Relaxed structures: In2GaP2As

In In2GaP2As, every Ga atom was replaced by B or Al. Each began in the structure of In2GaP2As, and the atoms and the lattice relaxed within its symmetry.

In2GaP2As (I-4m2), relaxed in LDA (CP2K):
{"group": "I-4m2", "cell": {"a": 4.062, "c": 17.393}, "sites": [["As", "2c", 0, 0.5, 0.25], ["Ga", "2a", 0, 0, 0], ["In", "4e", 0, 0, 0.3412], ["P", "4f", 0, 0.5, 0.5727]]}

In2AlP2As (I-4m2), relaxed in LDA (CP2K):
{"group": "I-4m2", "cell": {"a": 4.075, "c": 17.3}, "sites": [["Al", "2a", 0, 0, 0], ["As", "2c", 0, 0.5, 0.25], ["In", "4e", 0, 0, 0.3414], ["P", "4f", 0, 0.5, 0.5719]]}
